Relaxed structures: RuAs2

One point defect at a time was put into RuAs2: As interstitial; O interstitial. The perfect cell has 24 atoms. Its lattice was held, and the atoms relaxed.

A neutral As interstitial in RuAs2 (Pnnm), 24-atom cell, relaxed in PBEsol (VASP):
25
Lattice="0 -5.4315 5.934 0 5.4315 5.934 -6.1713 5.4315 0" pbc="T T T"
As -5.212 3.632 1.448
As -0.714 1.834 1.461
Ru -2.966 2.756 1.511
Ru -6.091 5.424 2.766
As -3.895 1.091 3.019
As -0.498 -1.702 4.45
As -0.675 1.708 4.45
Ru -2.854 2.76 4.45
As -4.445 4.521 4.45
Ru -6.028 -0.006 5.909
As -3.895 1.091 5.882
As -2.326 -0.805 6.038
As -2.037 4.481 5.999
As -3.784 6.393 6.015
Ru -6.091 5.424 6.135
As -0.714 1.834 7.44
Ru -2.966 2.756 7.39
As -5.212 3.632 7.453
As -2.037 -0.95 8.836
As -3.784 0.961 8.82
As -2.326 4.626 8.797
Ru -6.028 5.426 8.926
As -1.019 1.432 10.384
Ru -3.052 2.716 10.384
As -5.251 3.619 10.384

A neutral O interstitial in RuAs2 (Pnnm), 24-atom cell, relaxed in PBEsol (VASP):
25
Lattice="0 -5.4315 5.934 0 5.4315 5.934 -6.1713 5.4315 0" pbc="T T T"
Ru -0.007 0.016 0.024
As -0.833 1.825 1.503
Ru -3.089 2.767 1.48
As -5.327 3.664 1.491
As -3.933 0.911 2.95
Ru -0.019 -0.003 2.975
As -0.907 1.777 4.45
Ru -3.222 2.561 4.45
As -5.47 3.566 4.45
O -2.93 4.559 4.45
As -2.272 -0.929 5.889
Ru -0.019 -0.003 5.926
As -3.933 0.911 5.951
As -3.98 6.425 6.007
As -2.23 4.664 6.164
As -0.833 1.825 7.397
Ru -3.089 2.767 7.421
As -5.327 3.664 7.41
As -2.23 -0.767 8.671
As -3.98 0.993 8.827
Ru -0.007 0.016 8.877
As -2.272 4.502 8.946
As -0.922 1.742 10.384
Ru -3.145 2.696 10.384
As -5.409 3.642 10.384
